Relaxed structures: Co2C

Shear strain was applied to Co2C between [001] and [010]. The strain is the decrease of the right angle between them, in hundredths of a radian. Only the atoms relaxed in the strained cells.

Co2C (Pnnm), +1.5% shear strain between [001] and [010], relaxed in r2SCAN (VASP):
{"group": "P2_1/c", "cell": {"a": 2.86, "b": 4.323, "c": 5.15, "beta": 122.86}, "sites": [["C", "2a", 0, 0, 0], ["Co", "4e", 0.2582, 0.147, 0.7559]]}

Co2C (Pnnm), +1.5% shear strain between [001] and [010], relaxed in PBEsol (GPAW):
{"group": "P2_1/c", "cell": {"a": 2.852, "b": 4.313, "c": 5.147, "beta": 122.79}, "sites": [["C", "2a", 0, 0, 0], ["Co", "4e", 0.2576, 0.1461, 0.7551]]}

Co2C (Pnnm), +1.5% shear strain between [001] and [010], relaxed in LDA (SIESTA):
{"group": "P2_1/c", "cell": {"a": 2.837, "b": 4.257, "c": 5.105, "beta": 122.9}, "sites": [["C", "2a", 0, 0, 0], ["Co", "4e", 0.2556, 0.1431, 0.7532]]}

Co2C (Pnnm), +3% shear strain between [001] and [010], relaxed in r2SCAN (VASP):
{"group": "P2_1/c", "cell": {"a": 2.86, "b": 4.323, "c": 5.115, "beta": 122.26}, "sites": [["C", "2a", 0, 0, 0], ["Co", "4e", 0.2603, 0.1468, 0.7558]]}

Co2C (Pnnm), +3% shear strain between [001] and [010], relaxed in PBEsol (GPAW):
{"group": "P2_1/c", "cell": {"a": 2.852, "b": 4.313, "c": 5.112, "beta": 122.18}, "sites": [["C", "2a", 0, 0, 0], ["Co", "4e", 0.2599, 0.146, 0.755]]}

Co2C (Pnnm), +3% shear strain between [001] and [010], relaxed in LDA (SIESTA):
{"group": "P2_1/c", "cell": {"a": 2.837, "b": 4.257, "c": 5.07, "beta": 122.3}, "sites": [["C", "2a", 0, 0, 0], ["Co", "4e", 0.2578, 0.1429, 0.753]]}

Co2C (Pnnm), +4.5% shear strain between [001] and [010], relaxed in r2SCAN (VASP):
{"group": "P2_1/c", "cell": {"a": 2.86, "b": 4.323, "c": 5.079, "beta": 121.66}, "sites": [["C", "2a", 0, 0, 0], ["Co", "4e", 0.2624, 0.1466, 0.7556]]}

Co2C (Pnnm), +4.5% shear strain between [001] and [010], relaxed in PBEsol (GPAW):
{"group": "P2_1/c", "cell": {"a": 2.853, "b": 4.313, "c": 5.076, "beta": 121.58}, "sites": [["C", "2a", 0, 0, 0], ["Co", "4e", 0.2621, 0.1457, 0.7548]]}

Co2C (Pnnm), +4.5% shear strain between [001] and [010], relaxed in LDA (SIESTA):
{"group": "P2_1/c", "cell": {"a": 2.838, "b": 4.257, "c": 5.034, "beta": 121.7}, "sites": [["C", "2a", 0, 0, 0], ["Co", "4e", 0.2601, 0.1427, 0.7528]]}
